Relaxed structures: In3AlGa2N6

In In3AlGa2N6, every N atom was replaced by P or As. Each began in the structure of In3AlGa2N6, and the atoms and the lattice relaxed within its symmetry.

In3AlGa2P6 (P31m), relaxed in PBEsol:
{"group": "P31m", "cell": {"a": 6.912, "c": 6.592}, "sites": [["Al", "1a", 0, 0, 0.998], ["Ga", "2b", "1/3", "2/3", 0.9974], ["In", "3c", 0, 0.3335, 0.4944], ["P", "1a", 0, 0, 0.6398], ["P", "2b", "1/3", "2/3", 0.6395], ["P", "3c", 0, 0.3341, 0.1083]]}

In3AlGa2As6 (P31m), relaxed in PBEsol:
{"group": "P31m", "cell": {"a": 7.172, "c": 6.841}, "sites": [["Al", "1a", 0, 0, 0.0021], ["As", "1a", 0, 0, 0.3609], ["As", "2b", "1/3", "2/3", 0.3614], ["As", "3c", 0, 0.3338, 0.8909], ["Ga", "2b", "1/3", "2/3", 0.0023], ["In", "3c", 0, 0.3333, 0.5056]]}

In3AlGa2As6 (P31m), relaxed in r2SCAN:
{"group": "P31m", "cell": {"a": 7.189, "c": 6.86}, "sites": [["Al", "1a", 0, 0, 0.003], ["As", "1a", 0, 0, 0.3604], ["As", "2b", "1/3", "2/3", 0.3613], ["As", "3c", 0, 0.3332, 0.8909], ["Ga", "2b", "1/3", "2/3", 0.0029], ["In", "3c", 0, 0.3333, 0.5052]]}
